Relaxed structures: K2TaSbO6

In K2TaSbO6, a fraction x of the Ta atoms was replaced by Bi. Every composition used one cell of 20 atoms with 2 of these sites, and the atoms and the lattice relaxed.

K2BiSbO6 (P4/mmm), relaxed in PBE (VASP):
{"group": "P4/mmm", "cell": {"a": 4.168, "c": 8.367}, "sites": [["Bi", "1b", 0, 0, 0.5], ["K", "2h", 0.5, 0.5, 0.2438], ["O", "2e", 0, 0.5, 0.5], ["O", "2f", 0, 0.5, 0], ["O", "2g", 0, 0, 0.2354], ["Sb", "1a", 0, 0, 0]]}
